In2Ga2As3N (Fmm2)

In2Ga2As3N was built from InGaSb2 (P-4m2; itself made from GaSb by substitution) by replacing Sb by N, then replacing 75% of the N by As in an ordered pattern.

PBEsol: plane-wave DFT (VASP), gave the structure
SevenNet-0: machine-learned potential, relaxed for itself

Computing times, on virtual CPUs of a shared server
Method | k-points | One run
PBEsol (VASP) | 9×9×9 | 3.4 min on 4 CPUs
SevenNet-0 | n/a | under 1 s on 1 CPU
One run is the wall time to compute the 8-atom cell from scratch, at fixed geometry with those k-points, plus any analysis of its bands, orbitals and charges, which differs between methods.

Property | Method and value
Formation energy (eV/atom) | PBEsol gives −0.159, SevenNet-0 gives −0.101
Volume per atom (Å³) | PBEsol gives 21.69, SevenNet-0 gives 23.13
Bulk modulus (GPa) | SevenNet-0 gives 47

It has no band gap in PBEsol.

At 0 K, SevenNet-0 finds no imaginary vibration in a supercell of 64 atoms. Its PBEsol energy of mixing from InGaN2 and InGaAs2 in the P-4m2 structure is +88 meV/atom.

The crystal is orthorhombic (Fmm2). Its primitive cell in fractional coordinates:
a, b, c = 5.592, 5.592, 6.827 Å; α, β, γ = 65.52°, 65.52°, 89.32°
Ga 0.9467 0.0288 0.0245
Ga 0.5288 0.4467 0.0245
In 0.2955 0.7955 0.4738
In 0.7307 0.2307 0.4738
As 0.3627 0.3627 0.7747
As 0.8627 0.8627 0.7747
As 0.1363 0.6363 0.2274
N 0.6366 0.1366 0.2268

In has 3 As at 2.59 to 2.63 and 1 N at 2.21 Å; Ga has 3 As at 2.45 to 2.55 and 1 N at 1.99 Å.